Relaxed structures: InSe

Sheets with different numbers of (0001) layers were taken from layered InSe, stacked as in the bulk. Each sheet stands free in vacuum, and its atoms and in-plane lattice relaxed.

A sheet of InSe (P63/mmc), 3 layers, relaxed in PBE+D3(BJ) (GPAW):
12
Lattice="4.0168 0 0 -2.0084 3.4786 0 0 0 35.1763" pbc="T T F"
Se 0 2.319 6.531
In 2.008 1.16 7.827
In 2.008 1.16 10.612
Se 0 2.319 11.903
Se 2.008 1.16 14.906
In 0 2.319 16.197
In 0 2.319 18.98
Se 2.008 1.16 20.27
Se 0 2.319 23.273
In 2.008 1.16 24.565
In 2.008 1.16 27.349
Se 0 2.319 28.645
